Relaxed structures: Na5H4F

In Na5H4F, every Na atom was replaced by Li or Ag. Each began in the structure of Na5H4F, and the atoms and the lattice relaxed within its symmetry.

Li5H4F (R-3m), relaxed in HSE06:
{"group": "R-3m", "cell": {"a": 2.825, "c": 34.703}, "sites": [["F", "3b", 0, 0, 0.5], ["H", "6c", 0, 0, 0.0994], ["H", "6c", 0, 0, 0.3002], ["Li", "3a", 0, 0, 0], ["Li", "6c", 0, 0, 0.1998], ["Li", "6c", 0, 0, 0.3996]]}

Ag5H4F (R-3m), unstable to distortion according to a learned potential, relaxed in HSE06:
{"group": "R-3m", "cell": {"a": 3.17, "c": 39.128}, "sites": [["Ag", "3a", 0, 0, 0], ["Ag", "6c", 0, 0, 0.2116], ["Ag", "6c", 0, 0, 0.3955], ["F", "3b", 0, 0, 0.5], ["H", "6c", 0, 0, 0.1006], ["H", "6c", 0, 0, 0.3005]]}

Ag5H4F (R-3m), held on the lattice of Na5H4F, relaxed in HSE06:
{"group": "R-3m", "cell": {"a": 3.368, "c": 41.277}, "sites": [["Ag", "3a", 0, 0, 0], ["Ag", "6c", 0, 0, 0.2111], ["Ag", "6c", 0, 0, 0.3965], ["F", "3b", 0, 0, 0.5], ["H", "6c", 0, 0, 0.1013], ["H", "6c", 0, 0, 0.3003]]}

Ag5H4F (R-3m), held on the lattice of Na5H4F, relaxed in PBEsol:
{"group": "R-3m", "cell": {"a": 3.361, "c": 41.149}, "sites": [["Ag", "3a", 0, 0, 0], ["Ag", "6c", 0, 0, 0.2133], ["Ag", "6c", 0, 0, 0.3926], ["F", "3b", 0, 0, 0.5], ["H", "6c", 0, 0, 0.1056], ["H", "6c", 0, 0, 0.2973]]}

Ag5H4F (R-3m), held on the lattice of Na5H4F, relaxed in r2SCAN:
{"group": "R-3m", "cell": {"a": 3.355, "c": 41.094}, "sites": [["Ag", "3a", 0, 0, 0], ["Ag", "6c", 0, 0, 0.2115], ["Ag", "6c", 0, 0, 0.3956], ["F", "3b", 0, 0, 0.5], ["H", "6c", 0, 0, 0.1041], ["H", "6c", 0, 0, 0.2991]]}
